Relaxed structures: Li2CuW2O8

A uniaxial stress strained Li2CuW2O8 along [100]. Positive strain is tensile. The atoms and the rest of the lattice relaxed, so that the only stress is the imposed one.

Li2CuW2O8 (P-1), spin-polarized, relaxed in PBE (VASP):
{"group": "P-1", "cell": {"a": 5.092, "b": 5.475, "c": 5.972, "alpha": 72.17, "beta": 84.45, "gamma": 67.47}, "sites": [["Cu", "1e", 0.5, 0.5, 0], ["Li", "2i", 0.0672, 0.4143, 0.78], ["O", "2i", 0.1367, 0.7791, 0.6375], ["O", "2i", 0.2417, 0.75, 0.1765], ["O", "2i", 0.2751, 0.273, 0.0927], ["O", "2i", 0.3455, 0.1993, 0.5761], ["W", "2i", 0.2751, 0.964, 0.3409]]}

Li2CuW2O8 (P-1), -3% uniaxial strain along [100], spin-polarized, relaxed in PBE (VASP):
{"group": "P-1", "cell": {"a": 4.939, "b": 5.508, "c": 6.007, "alpha": 72.18, "beta": 85.54, "gamma": 67.15}, "sites": [["Cu", "1e", 0.5, 0.5, 0], ["Li", "2i", 0.0653, 0.4209, 0.7702], ["O", "2i", 0.1448, 0.779, 0.6403], ["O", "2i", 0.2375, 0.7477, 0.1787], ["O", "2i", 0.279, 0.2671, 0.0893], ["O", "2i", 0.3374, 0.2056, 0.5673], ["W", "2i", 0.2723, 0.9656, 0.3367]]}

Li2CuW2O8 (P-1), -1.5% uniaxial strain along [100], spin-polarized, relaxed in PBE (VASP):
{"group": "P-1", "cell": {"a": 5.015, "b": 5.49, "c": 5.988, "alpha": 72.21, "beta": 85.0, "gamma": 67.34}, "sites": [["Cu", "1e", 0.5, 0.5, 0], ["Li", "2i", 0.0665, 0.4174, 0.7754], ["O", "2i", 0.1405, 0.779, 0.6388], ["O", "2i", 0.2395, 0.7486, 0.1776], ["O", "2i", 0.2771, 0.2699, 0.0909], ["O", "2i", 0.3416, 0.2023, 0.5718], ["W", "2i", 0.2737, 0.9648, 0.3388]]}

Li2CuW2O8 (P-1), +1.5% uniaxial strain along [100], spin-polarized, relaxed in PBE (VASP):
{"group": "P-1", "cell": {"a": 5.168, "b": 5.463, "c": 5.955, "alpha": 72.09, "beta": 83.92, "gamma": 67.57}, "sites": [["Cu", "1e", 0.5, 0.5, 0], ["Li", "2i", 0.0676, 0.4117, 0.7843], ["O", "2i", 0.1338, 0.7795, 0.6366], ["O", "2i", 0.2442, 0.7518, 0.1752], ["O", "2i", 0.2728, 0.2766, 0.0948], ["O", "2i", 0.349, 0.1965, 0.5803], ["W", "2i", 0.2766, 0.9635, 0.3429]]}

Li2CuW2O8 (P-1), +3% uniaxial strain along [100], spin-polarized, relaxed in PBE (VASP):
{"group": "P-1", "cell": {"a": 5.244, "b": 5.454, "c": 5.938, "alpha": 71.96, "beta": 83.38, "gamma": 67.58}, "sites": [["Cu", "1e", 0.5, 0.5, 0], ["Li", "2i", 0.0683, 0.4094, 0.7881], ["O", "2i", 0.1317, 0.7801, 0.6361], ["O", "2i", 0.2471, 0.7541, 0.1738], ["O", "2i", 0.2704, 0.2807, 0.0971], ["O", "2i", 0.3522, 0.1941, 0.5844], ["W", "2i", 0.278, 0.9631, 0.3448]]}

Li2CuW2O8 (P-1), +3% uniaxial strain along [100], other dimensions held, spin-polarized, relaxed in PBE (VASP):
{"group": "P-1", "cell": {"a": 5.244, "b": 5.5, "c": 5.973, "alpha": 72.13, "beta": 84.29, "gamma": 66.87}, "sites": [["Cu", "1e", 0.5, 0.5, 0], ["Li", "2i", 0.0682, 0.4095, 0.787], ["O", "2i", 0.1359, 0.7799, 0.6358], ["O", "2i", 0.2492, 0.7564, 0.1736], ["O", "2i", 0.2691, 0.2814, 0.1006], ["O", "2i", 0.3508, 0.195, 0.5821], ["W", "2i", 0.2761, 0.9649, 0.3448]]}
